PtCu5 (P2/m)

PtCu5 was built from PtNi5 (P2/m; itself made from Ni by substitution) by replacing Ni by Cu.

The geometry is from PBE (VASP, 500 eV cutoff) under symmetry constraints. Values from the machine-learned potential MACE-MPA-0 follow a separate relaxation.

Computing times, on virtual CPUs of a shared server
Method | k-points | One run
PBE (VASP) | 9×15×7 | 99 s on 4 CPUs
r2SCAN (VASP) | 9×15×7 | 3.4 min on 16 CPUs
MACE-MPA-0 | n/a | under 1 s on 1 CPU
One run is the wall time to compute the 6-atom cell from scratch, at fixed geometry with those k-points, plus any analysis of its bands, orbitals and charges, which differs between methods.

The density of states is a broadened average over interpolated bands, and can be 20% or more from the value at the Fermi level itself.

The crystal is monoclinic (P2/m). Its primitive cell in POSCAR format:
PtCu5
1.0
0 -0.1205 4.4362
-2.7143 0 0
0 -6.3441 0.086
Cu Pt
5 1
Direct
0.6641 0 0.6623
0.3359 0 0.3377
0.1706 0.5 0.6593
0.5 0.5 0
0.8294 0.5 0.3407
0 0 0

Method | Formation energy (eV/atom) | Volume per atom (Å³) | Bulk modulus (GPa) | Density of states at E_F (states/eV per atom)
PBE | −0.075 | 12.73 | n/a | 0.32
MACE-MPA-0 | −0.072 | 12.76 | 149 | n/a

It has no band gap in PBE, and the states at the Fermi level are mainly Cu d and Pt d. The force field EAM disagrees on the volume per atom, giving 11.78 Å³.

At 0 K, MACE-MPA-0 finds no imaginary vibration in a supercell of 48 atoms.